Relaxed structures: Sc4IrCu2Zn

Films of Sc4IrCu2Zn with (10-10) faces were cut to different thicknesses. Each has the bulk's composition, and bare surfaces. Indices refer to the conventional cell of the ordered crystal (R-3m). On the cubic axes of the simpler crystal in which Zn and Ir aren't told apart, (10-10) is of the type {211}. The in-plane lattice was held at the bulk's, and all atoms relaxed.

Sc4IrCu2Zn (R-3m), relaxed in r2SCAN+D3(BJ)-ATM:
{"group": "R-3m", "cell": {"a": 4.58, "c": 22.495}, "sites": [["Cu", "6c", 0, 0, 0.2471], ["Ir", "3a", 0, 0, 0], ["Sc", "6c", 0, 0, 0.1217], ["Sc", "6c", 0, 0, 0.3722], ["Zn", "3b", 0, 0, 0.5]]}

The (10-10) surface of Sc4IrCu2Zn (R-3m), 4.0 Å film, relaxed in r2SCAN:
24
Lattice="22.5871 0 0 0 4.5987 0 0 0 15.634" pbc="T T F"
Sc 0.936 2.299 6.173
Sc 6.965 2.299 6.401
Sc 17.759 2.299 6.539
Zn 3.737 2.299 6.576
Cu 20.481 2.299 6.603
Sc 12.582 2.299 6.751
Cu 9.489 2.299 7.099
Cu 2.154 0 7.208
Ir 15.148 2.299 7.207
Sc 21.703 0 7.562
Sc 4.834 0 7.748
Ir 7.529 0 7.817
Zn 18.823 0 7.817
Sc 10.224 0 7.886
Sc 15.942 0 8.072
Cu 12.905 0 8.426
Ir 22.497 2.299 8.427
Cu 5.569 2.299 8.535
Sc 2.476 2.299 8.883
Cu 17.164 2.299 9.031
Zn 11.321 2.299 9.058
Sc 19.886 2.299 9.095
Sc 8.093 2.299 9.233
Sc 14.122 2.299 9.461

The (10-10) surface of Sc4IrCu2Zn (R-3m), 4.0 Å film, relaxed in PBEsol:
24
Lattice="22.3959 0 0 0 4.5624 0 0 0 15.634" pbc="T T F"
Sc 0.922 2.281 6.196
Sc 6.885 2.281 6.404
Sc 17.604 2.281 6.53
Zn 3.71 2.281 6.57
Cu 20.302 2.281 6.633
Sc 12.45 2.281 6.748
Cu 9.399 2.281 7.085
Cu 2.112 0 7.238
Ir 15.001 2.281 7.186
Sc 21.52 0 7.578
Sc 4.788 0 7.739
Ir 7.465 0 7.817
Zn 18.663 0 7.817
Sc 10.143 0 7.895
Sc 15.806 0 8.057
Cu 12.819 0 8.396
Ir 22.326 2.281 8.448
Cu 5.531 2.281 8.55
Sc 2.481 2.281 8.886
Cu 17.025 2.281 9.001
Zn 11.22 2.281 9.064
Sc 19.722 2.281 9.104
Sc 8.046 2.281 9.23
Sc 14.009 2.281 9.438

The (10-10) surface of Sc4IrCu2Zn (R-3m), 4.0 Å film, relaxed in r2SCAN+D3(BJ)-ATM:
24
Lattice="22.4963 0 0 0 4.58 0 0 0 15.634" pbc="T T F"
Sc 0.926 2.29 6.167
Sc 6.932 2.29 6.397
Sc 17.685 2.29 6.527
Zn 3.72 2.29 6.564
Cu 20.394 2.29 6.61
Sc 12.519 2.29 6.752
Cu 9.453 2.29 7.095
Cu 2.135 0 7.205
Ir 15.082 2.29 7.202
Sc 21.613 0 7.559
Sc 4.807 0 7.74
Ir 7.499 0 7.817
Zn 18.747 0 7.817
Sc 10.19 0 7.894
Sc 15.881 0 8.075
Cu 12.863 0 8.429
Ir 22.412 2.29 8.432
Cu 5.545 2.29 8.539
Sc 2.478 2.29 8.882
Cu 17.1 2.29 9.024
Zn 11.278 2.29 9.07
Sc 19.809 2.29 9.107
Sc 8.066 2.29 9.237
Sc 14.072 2.29 9.467

The (10-10) surface of Sc4IrCu2Zn (R-3m), 5.3 Å film, relaxed in r2SCAN:
32
Lattice="22.5871 0 0 0 4.5987 0 0 0 16.951" pbc="T T F"
Sc 17.744 2.299 6.369
Sc 1.029 2.299 6.463
Zn 3.883 2.299 6.629
Sc 12.49 2.299 6.603
Sc 6.94 2.299 6.71
Ir 15.13 2.299 6.746
Cu 20.529 2.299 6.693
Cu 9.636 2.299 6.899
Sc 21.581 0 7.624
Sc 15.789 0 7.682
Zn 18.699 0 7.693
Cu 1.87 0 7.833
Sc 4.819 0 7.814
Sc 10.324 0 7.805
Cu 12.987 0 8.042
Ir 7.487 0 8.146
Ir 0.042 2.299 8.805
Cu 17.129 2.299 8.91
Sc 2.71 2.299 9.137
Cu 5.659 2.299 9.119
Sc 19.792 2.299 9.146
Sc 8.535 2.299 9.327
Zn 11.417 2.299 9.258
Sc 14.327 2.299 9.269
Cu 20.481 0 10.052
Sc 0.589 0 10.241
Ir 14.986 0 10.205
Zn 3.646 0 10.322
Cu 9.588 0 10.258
Sc 17.626 0 10.348
Sc 6.5 0 10.488
Sc 12.372 0 10.582

The (10-10) surface of Sc4IrCu2Zn (R-3m), 5.3 Å film, relaxed in PBEsol:
32
Lattice="22.3959 0 0 0 4.5624 0 0 0 16.951" pbc="T T F"
Sc 17.596 2.281 6.379
Sc 1.001 2.281 6.472
Zn 3.835 2.281 6.628
Sc 12.388 2.281 6.603
Sc 6.868 2.281 6.714
Cu 20.359 2.281 6.707
Ir 14.998 2.281 6.759
Cu 9.544 2.281 6.907
Sc 21.398 0 7.639
Sc 15.669 0 7.695
Zn 18.54 0 7.718
Cu 1.844 0 7.839
Sc 4.769 0 7.831
Sc 10.246 0 7.811
Cu 12.891 0 8.048
Ir 7.419 0 8.141
Ir 0.046 2.281 8.81
Cu 16.971 2.281 8.903
Sc 2.696 2.281 9.12
Cu 5.621 2.281 9.112
Sc 19.615 2.281 9.14
Zn 11.321 2.281 9.233
Sc 8.463 2.281 9.312
Sc 14.192 2.281 9.256
Cu 20.317 0 10.044
Sc 0.597 0 10.237
Cu 9.502 0 10.244
Ir 14.863 0 10.192
Zn 3.63 0 10.323
Sc 17.474 0 10.348
Sc 6.465 0 10.479
Sc 12.265 0 10.572

The (10-10) surface of Sc4IrCu2Zn (R-3m), 5.3 Å film, relaxed in r2SCAN+D3(BJ)-ATM:
32
Lattice="22.4963 0 0 0 4.58 0 0 0 16.951" pbc="T T F"
Sc 17.673 2.29 6.359
Sc 1.024 2.29 6.461
Zn 3.863 2.29 6.629
Sc 12.429 2.29 6.604
Sc 6.907 2.29 6.705
Ir 15.064 2.29 6.743
Cu 20.442 2.29 6.691
Cu 9.588 2.29 6.907
Sc 21.497 0 7.619
Sc 15.731 0 7.684
Zn 18.626 0 7.689
Cu 1.863 0 7.829
Sc 4.796 0 7.813
Sc 10.283 0 7.806
Cu 12.935 0 8.049
Ir 7.46 0 8.143
Ir 0.038 2.29 8.808
Cu 17.06 2.29 8.902
Sc 2.703 2.29 9.138
Cu 5.636 2.29 9.122
Sc 19.712 2.29 9.145
Sc 8.498 2.29 9.332
Zn 11.369 2.29 9.262
Sc 14.265 2.29 9.267
Cu 20.408 0 10.044
Sc 0.592 0 10.246
Ir 14.931 0 10.208
Zn 3.636 0 10.322
Cu 9.553 0 10.26
Sc 17.566 0 10.347
Sc 6.475 0 10.49
Sc 12.322 0 10.592

The (10-10) surface of Sc4IrCu2Zn (R-3m), 6.6 Å film, relaxed in r2SCAN:
40
Lattice="22.5871 0 0 0 4.5987 0 0 0 18.2681" pbc="T T F"
Zn 3.782 2.299 6.527
Sc 6.802 2.299 6.456
Sc 12.492 2.299 6.541
Sc 17.739 2.299 6.498
Sc 0.868 2.299 6.606
Cu 9.556 2.299 6.719
Cu 20.574 2.299 6.774
Ir 15.167 2.299 6.85
Cu 1.951 0 7.702
Sc 10.303 0 7.701
Zn 18.81 0 7.668
Sc 4.829 0 7.767
Ir 7.5 0 7.784
Sc 15.883 0 7.828
Sc 21.638 0 7.886
Cu 12.999 0 7.998
Cu 5.629 2.299 9.019
Ir 0 2.299 9.134
Sc 2.827 2.299 9.103
Sc 8.406 2.299 9.066
Zn 11.294 2.299 9.134
Sc 14.181 2.299 9.202
Cu 16.958 2.299 9.249
Sc 19.76 2.299 9.165
Cu 9.588 0 10.27
Sc 0.949 0 10.382
Sc 6.704 0 10.44
Ir 15.087 0 10.484
Sc 17.758 0 10.501
Zn 3.777 0 10.6
Sc 12.284 0 10.567
Cu 20.636 0 10.566
Ir 7.42 2.299 11.418
Cu 2.013 2.299 11.494
Cu 13.031 2.299 11.549
Sc 10.095 2.299 11.727
Zn 18.805 2.299 11.741
Sc 21.719 2.299 11.662
Sc 4.848 2.299 11.771
Sc 15.785 2.299 11.812

The (10-10) surface of Sc4IrCu2Zn (R-3m), 6.6 Å film, relaxed in PBEsol:
40
Lattice="22.3959 0 0 0 4.5624 0 0 0 18.2681" pbc="T T F"
Zn 3.744 2.281 6.533
Sc 6.746 2.281 6.476
Sc 17.593 2.281 6.514
Sc 0.849 2.281 6.623
Sc 12.384 2.281 6.556
Cu 9.476 2.281 6.736
Cu 20.4 2.281 6.8
Ir 15.034 2.281 6.866
Cu 1.935 0 7.717
Sc 10.223 0 7.718
Zn 18.647 0 7.7
Sc 4.791 0 7.771
Ir 7.44 0 7.797
Sc 15.759 0 7.839
Sc 21.455 0 7.898
Cu 12.907 0 8.005
Cu 5.584 2.281 9.031
Ir 0 2.281 9.134
Sc 2.809 2.281 9.09
Sc 8.342 2.281 9.069
Zn 11.198 2.281 9.134
Sc 14.054 2.281 9.199
Cu 16.812 2.281 9.238
Sc 19.587 2.281 9.178
Cu 9.489 0 10.263
Sc 0.941 0 10.37
Sc 6.637 0 10.429
Ir 14.955 0 10.471
Sc 17.605 0 10.498
Zn 3.749 0 10.568
Sc 12.173 0 10.55
Cu 20.461 0 10.551
Ir 7.362 2.281 11.402
Cu 1.996 2.281 11.468
Cu 12.92 2.281 11.532
Sc 21.547 2.281 11.645
Sc 10.012 2.281 11.712
Zn 18.651 2.281 11.735
Sc 4.802 2.281 11.754
Sc 15.65 2.281 11.792

The (10-10) surface of Sc4IrCu2Zn (R-3m), 6.6 Å film, relaxed in r2SCAN+D3(BJ)-ATM:
40
Lattice="22.4963 0 0 0 4.58 0 0 0 18.2681" pbc="T T F"
Zn 3.766 2.29 6.531
Sc 6.77 2.29 6.457
Sc 12.437 2.29 6.541
Sc 17.674 2.29 6.495
Sc 0.868 2.29 6.602
Cu 9.512 2.29 6.724
Ir 15.105 2.29 6.848
Cu 20.495 2.29 6.775
Cu 1.939 0 7.714
Sc 10.265 0 7.703
Zn 18.734 0 7.678
Sc 4.804 0 7.769
Ir 7.471 0 7.787
Sc 15.825 0 7.829
Sc 21.553 0 7.883
Cu 12.95 0 8.002
Cu 5.604 2.29 9.022
Ir 0 2.29 9.134
Sc 2.816 2.29 9.104
Sc 8.374 2.29 9.069
Zn 11.248 2.29 9.134
Sc 14.123 2.29 9.199
Cu 16.892 2.29 9.246
Sc 19.681 2.29 9.164
Cu 9.546 0 10.266
Sc 0.943 0 10.385
Sc 6.671 0 10.439
Ir 15.025 0 10.481
Sc 17.693 0 10.499
Zn 3.762 0 10.59
Sc 12.231 0 10.565
Cu 20.557 0 10.554
Ir 7.392 2.29 11.42
Cu 2.002 2.29 11.493
Cu 12.984 2.29 11.544
Sc 10.059 2.29 11.727
Zn 18.731 2.29 11.737
Sc 21.629 2.29 11.666
Sc 4.822 2.29 11.774
Sc 15.726 2.29 11.811
